Relaxed structures from a DFT study of Er on La's site in La2O3 (P-3m1)

They can include metastable forms and reference structures, such as a clean host or a free molecule. Learned potentials proposed many of the starting structures, and made any amorphous part.

A periodic cell (ErLa23O36, charge +1, net moment 1 μB), relaxed in HSE06:
60
Lattice="7.8705 0 -6.1266 -3.9353 6.8161 -6.1266 3.9353 6.8161 6.1266" pbc="T T T"
O 3.961 9.092 -8.365
O 1.909 5.713 -8.344
O 5.901 5.682 -8.327
La 3.914 4.563 -7.669
La 5.88 7.922 -7.631
La 2.038 7.956 -7.639
O 5.836 3.492 -6.231
O 3.891 6.854 -6.198
O 1.992 10.162 -6.167
O 2.015 3.444 -6.116
O 7.863 6.774 -6.106
O 0.011 6.857 -6.096
O 5.85 10.239 -6.125
O 7.68 0.315 -5.91
La 3.971 2.294 -4.678
La -1.947 5.674 -4.575
La 1.974 5.653 -4.586
La 5.945 5.654 -4.62
La 0.006 9.03 -4.613
La 3.912 9.081 -4.573
La 7.863 9.079 -4.619
La 5.825 12.443 -4.604
Er 8.029 2.312 -4.501
O 6.118 1.163 -4.197
O -0.013 4.539 -3.96
O 3.963 4.549 -3.961
O 7.903 4.477 -3.981
O 5.886 7.939 -3.972
O 7.85 11.382 -4.019
O 1.976 7.918 -3.913
O -1.997 7.959 -3.947
O 3.852 11.359 -3.904
O 4.018 2.249 -2.253
O 0.001 2.251 -2.206
O 5.932 5.671 -2.186
O -0.007 9.041 -2.157
O 7.845 9.103 -2.198
O 1.985 5.622 -2.129
O 9.869 5.698 -2.133
O 3.933 9.09 -2.125
O 1.872 12.556 -2.055
La 2.031 1.23 -1.548
La -0.024 4.507 -1.483
La 3.994 4.541 -1.541
La 7.887 4.53 -1.516
La 1.975 7.907 -1.496
La 5.902 7.947 -1.529
La 9.813 8.012 -1.514
La -0.021 11.252 -1.546
La 3.89 11.375 -1.487
O 1.888 3.259 0.037
O 3.966 6.763 0.016
O 7.845 6.814 0.028
O 1.95 10.212 -0.014
La 1.974 5.673 1.538
La 5.866 5.716 1.538
La 3.936 9.083 1.516
O 3.934 4.495 2.176
O 1.958 7.945 2.151
O 5.937 7.981 2.157

A periodic cell (ErLa23O36, charge +1, net moment 1 μB), relaxed in DD-RSH-CAM:
60
Lattice="7.8705 0 -6.1266 -3.9353 6.8161 -6.1266 3.9353 6.8161 6.1266" pbc="T T T"
O 3.974 9.106 -8.353
O 1.905 5.706 -8.33
O 5.91 5.67 -8.321
La 3.912 4.562 -7.664
La 2.044 7.963 -7.664
La 5.878 7.913 -7.638
O 5.843 3.477 -6.222
O 3.9 6.849 -6.205
O 1.997 10.173 -6.167
O 2.006 3.445 -6.125
O 7.863 6.77 -6.104
O -0.009 6.852 -6.089
O 5.861 10.249 -6.129
O 7.725 0.272 -5.967
La 4.002 2.288 -4.66
La 1.979 5.647 -4.587
La -1.932 5.66 -4.561
La 5.949 5.664 -4.614
La -0.008 9.019 -4.617
La 3.905 9.083 -4.578
La 7.856 9.095 -4.623
La 5.815 12.46 -4.579
Er 8.002 2.316 -4.481
O 6.106 1.159 -4.141
O -0.002 4.527 -3.951
O 7.9 4.479 -3.971
O 3.971 4.554 -3.959
O 5.883 7.948 -3.973
O 7.848 11.396 -4.01
O -2.018 7.949 -3.948
O 1.972 7.915 -3.919
O 3.854 11.364 -3.902
O 0.001 2.237 -2.206
O 4.012 2.265 -2.236
O 5.935 5.684 -2.186
O -0.012 9.034 -2.17
O 7.843 9.108 -2.209
O 1.989 5.624 -2.132
O 9.871 5.703 -2.146
O 3.924 9.089 -2.133
O 1.862 12.558 -2.058
La 2.046 1.235 -1.555
La -0.026 11.244 -1.561
La -0.016 4.496 -1.482
La 7.891 4.541 -1.509
La 4.001 4.552 -1.544
La 1.969 7.907 -1.505
La 5.9 7.96 -1.533
La 9.798 8.015 -1.544
La 3.881 11.374 -1.489
O 1.868 3.252 0.039
O 3.97 6.769 0.024
O 7.857 6.819 0.021
O 1.945 10.216 -0.014
La 1.97 5.676 1.538
La 5.862 5.714 1.544
La 3.946 9.074 1.52
O 1.952 7.951 2.148
O 3.928 4.489 2.168
O 5.949 7.979 2.16
